Relaxed structures: In2AlP3

Films of In2AlP3 with (10-10) faces were cut to different thicknesses. Each has the bulk's composition, and bare surfaces. Indices refer to the conventional cell of the ordered crystal (P-3m1). The in-plane lattice was held at the bulk's, and all atoms relaxed.

The (10-10) surface of In2AlP3 (P-3m1), 6.5 Å film, relaxed in PBEsol (VASP):
12
Lattice="3.7646 0 0 0 9.2189 0 0 0 18.4367" pbc="T T F"
In 0 6.245 5.821
P 0 1.296 6.888
P 1.882 5.068 7.585
P 0 8.308 7.855
Al 1.882 0.595 8.195
In 0 3.451 8.373
In 1.882 5.768 10.064
Al 0 8.624 10.242
P 1.882 0.911 10.582
P 0 4.151 10.851
P 1.882 7.923 11.548
In 1.882 2.974 12.616

The (10-10) surface of In2AlP3 (P-3m1), 9.8 Å film, relaxed in PBEsol (VASP):
18
Lattice="3.7646 0 0 0 9.2189 0 0 0 21.6987" pbc="T T F"
In 0 6.172 6.241
P 0 0.676 6.852
P 1.882 4.454 7.381
Al 1.882 0.387 8.248
P 0 8.095 8.447
In 0 2.991 8.588
In 1.882 5.877 9.513
P 1.882 1.546 10.249
Al 0 0 10.849
P 0 4.609 10.849
P 1.882 7.673 11.45
In 1.882 3.342 12.186
In 0 6.227 13.11
P 0 1.124 13.252
Al 1.882 8.831 13.451
P 1.882 4.764 14.318
P 0 8.542 14.847
In 0 3.047 15.458

The (10-10) surface of In2AlP3 (P-3m1), 13.0 Å film, relaxed in PBEsol (VASP):
24
Lattice="3.7646 0 0 0 9.2189 0 0 0 24.9607" pbc="T T F"
In 0 6.058 5.932
P 0 0.851 6.595
P 1.882 4.56 7.415
Al 1.882 0.397 7.961
P 0 8.104 7.972
In 0 2.986 8.419
In 1.882 5.787 9.634
P 1.882 1.379 10.067
Al 0 8.986 10.351
P 0 4.374 10.797
P 1.882 7.69 11.361
In 1.882 3.02 12.175
In 0 6.199 12.786
P 0 1.529 13.599
P 1.882 4.845 14.164
Al 1.882 0.233 14.61
P 0 7.84 14.894
In 0 3.432 15.327
In 1.882 6.233 16.542
P 1.882 1.115 16.989
Al 0 8.821 16.999
P 0 4.659 17.546
P 1.882 8.368 18.366
In 1.882 3.161 19.029
